Relaxed structures: ScV2Ga4

In ScV2Ga4 at 8 GPa, every Ga atom was replaced by Al, Si or In. Each began in the structure of ScV2Ga4, and the atoms and the lattice relaxed at 8 GPa within its symmetry.

ScV2Ga4 (I4/mmm), at 8 GPa, relaxed in r2SCAN (VASP):
{"group": "I4/mmm", "cell": {"a": 6.343, "c": 5.054}, "sites": [["Ga", "8h", 0.1986, 0.1986, 0.5], ["Sc", "2a", 0, 0, 0], ["V", "4d", 0, 0.5, 0.25]]}

ScV2Ga4 (I4/mmm), at 8 GPa, relaxed in TM (VASP):
{"group": "I4/mmm", "cell": {"a": 6.334, "c": 5.032}, "sites": [["Ga", "8h", 0.1972, 0.1972, 0.5], ["Sc", "2a", 0, 0, 0], ["V", "4d", 0, 0.5, 0.25]]}

ScV2Al4 (I4/mmm), at 8 GPa, relaxed in r2SCAN (VASP):
{"group": "I4/mmm", "cell": {"a": 6.46, "c": 5.029}, "sites": [["Al", "8h", 0.1982, 0.1982, 0.5], ["Sc", "2a", 0, 0, 0], ["V", "4d", 0, 0.5, 0.25]]}

ScV2Al4 (I4/mmm), at 8 GPa, relaxed in PBEsol (VASP):
{"group": "I4/mmm", "cell": {"a": 6.433, "c": 5.008}, "sites": [["Al", "8h", 0.1987, 0.1987, 0.5], ["Sc", "2a", 0, 0, 0], ["V", "4d", 0, 0.5, 0.25]]}

ScV2Al4 (I4/mmm), at 8 GPa, relaxed in TM (VASP):
{"group": "I4/mmm", "cell": {"a": 6.437, "c": 5.019}, "sites": [["Al", "8h", 0.1981, 0.1981, 0.5], ["Sc", "2a", 0, 0, 0], ["V", "4d", 0, 0.5, 0.25]]}

ScV2Si4 (I4/mmm), at 8 GPa, relaxed in r2SCAN (VASP):
{"group": "I4/mmm", "cell": {"a": 6.113, "c": 4.922}, "sites": [["Sc", "2a", 0, 0, 0], ["Si", "8h", 0.1956, 0.1956, 0.5], ["V", "4d", 0, 0.5, 0.25]]}

ScV2Si4 (I4/mmm), at 8 GPa, relaxed in PBEsol (VASP):
{"group": "I4/mmm", "cell": {"a": 6.091, "c": 4.901}, "sites": [["Sc", "2a", 0, 0, 0], ["Si", "8h", 0.1966, 0.1966, 0.5], ["V", "4d", 0, 0.5, 0.25]]}

ScV2Si4 (I4/mmm), at 8 GPa, relaxed in TM (VASP):
{"group": "I4/mmm", "cell": {"a": 6.1, "c": 4.908}, "sites": [["Sc", "2a", 0, 0, 0], ["Si", "8h", 0.1956, 0.1956, 0.5], ["V", "4d", 0, 0.5, 0.25]]}

ScV2In4 (I4/mmm), at 8 GPa, relaxed in r2SCAN (VASP):
{"group": "I4/mmm", "cell": {"a": 6.883, "c": 5.412}, "sites": [["In", "8h", 0.2039, 0.2039, 0.5], ["Sc", "2a", 0, 0, 0], ["V", "4d", 0, 0.5, 0.25]]}

ScV2In4 (I4/mmm), at 8 GPa, relaxed in PBEsol (VASP):
{"group": "I4/mmm", "cell": {"a": 6.823, "c": 5.374}, "sites": [["In", "8h", 0.2041, 0.2041, 0.5], ["Sc", "2a", 0, 0, 0], ["V", "4d", 0, 0.5, 0.25]]}

ScV2In4 (I4/mmm), at 8 GPa, relaxed in TM (VASP):
{"group": "I4/mmm", "cell": {"a": 6.846, "c": 5.375}, "sites": [["In", "8h", 0.2033, 0.2033, 0.5], ["Sc", "2a", 0, 0, 0], ["V", "4d", 0, 0.5, 0.25]]}
